Relaxed structures: InGa6AlN8

One point defect at a time was put into InGa6AlN8: Al-on-Ga antisite (site 1 of 6); Al-on-Ga antisite (site 6 of 6). The perfect cell has 32 atoms. Its lattice was held, and the atoms relaxed.

InGa6AlN8 (Cm), relaxed in PBE (VASP):
{"group": "Cm", "cell": {"a": 21.924, "b": 3.248, "c": 5.64, "beta": 104.9}, "sites": [["Al", "2a", 0.1225, 0, 0.4518], ["Ga", "2a", 0.0001, 0.5, 0.1681], ["Ga", "2a", 0.0015, 0, 0.6675], ["Ga", "2a", 0.122, 0.5, 0.9591], ["Ga", "2a", 0.2476, 0.5, 0.4144], ["Ga", "2a", 0.3769, 0, 0.7072], ["Ga", "2a", 0.378, 0.5, 0.2153], ["In", "2a", 0.25, 0, 0.9137], ["N", "2a", 0.0935, 0.5, 0.2689], ["N", "2a", 0.0948, 0, 0.7525], ["N", "2a", 0.213, 0, 0.5264], ["N", "2a", 0.2133, 0.5, 0.067], ["N", "2a", 0.3434, 0.5, 0.5108], ["N", "2a", 0.3516, 0, 0.018], ["N", "2a", 0.4707, 0, 0.8028], ["N", "2a", 0.4708, 0.5, 0.3066]]}

A neutral Al-on-Ga antisite (site 1 of 6) in InGa6AlN8 (Cm), 32-atom cell, relaxed in PBE (VASP):
32
Lattice="0 6.4951 0 1.4492 3.2475 -5.4507 -10.9621 -1.6238 0.0022" pbc="T T T"
Ga -1.299 4.872 -5.234
Ga -1.286 8.119 -5.228
In -4.153 3.25 -4.978
In -4.154 6.493 -4.978
N -9.151 3.245 -4.37
N -9.155 6.498 -4.372
N -0.999 3.25 -4.102
N -0.995 6.493 -4.102
Ga -7.227 3.241 -3.847
Ga -7.23 6.502 -3.848
Ga 0.928 3.249 -3.639
Ga 0.934 6.493 -3.638
N -3.934 3.208 -2.854
N -3.932 6.535 -2.854
N -6.727 1.623 -2.768
N -6.787 4.872 -2.783
Al -2.045 3.244 -2.462
Al -2.043 6.499 -2.462
Al -4.82 1.623 -2.253
Ga -4.828 4.872 -2.26
N -9.87 1.624 -1.671
N -9.877 4.871 -1.67
N -1.661 1.624 -1.463
N -1.668 4.871 -1.469
Ga -7.963 1.624 -1.176
Ga -7.975 4.871 -1.172
Ga -10.718 0.001 -0.912
Ga 0.241 4.871 -0.918
N -4.593 1.624 -0.408
N -4.579 4.871 -0.366
N -7.681 0 -0.097
N -7.681 3.248 -0.097

A neutral Al-on-Ga antisite (site 6 of 6) in InGa6AlN8 (Cm), 32-atom cell, relaxed in PBE (VASP):
32
Lattice="0 6.4951 0 1.4492 3.2475 -5.4507 -10.9621 -1.6238 0.0022" pbc="T T T"
Ga -1.275 4.866 -5.22
Ga -1.277 8.125 -5.222
In -4.167 3.249 -4.981
In -4.158 6.493 -4.981
N -9.183 3.209 -4.358
N -9.181 6.533 -4.358
N -0.93 3.247 -4.086
N -0.987 6.496 -4.101
Ga -7.251 3.244 -3.853
Ga -7.248 6.499 -3.853
Al 0.937 3.247 -3.638
Ga 0.935 6.495 -3.639
N -3.899 3.248 -2.871
N -3.906 6.495 -2.869
N -6.784 1.624 -2.781
N -6.793 4.871 -2.785
Al -2.016 3.248 -2.467
Al -2.029 6.495 -2.462
Ga -4.822 1.625 -2.255
Ga -4.826 4.871 -2.257
N -9.886 1.624 -1.718
N -9.878 4.871 -1.67
N -1.661 1.624 -1.465
N -1.661 4.872 -1.465
Ga -7.987 1.625 -1.179
Ga -7.979 4.871 -1.172
Ga 0.242 1.624 -0.917
Ga 0.241 4.871 -0.916
N -4.574 1.62 -0.359
N -4.578 4.875 -0.36
N -7.695 0.003 -0.098
N -7.69 3.245 -0.097
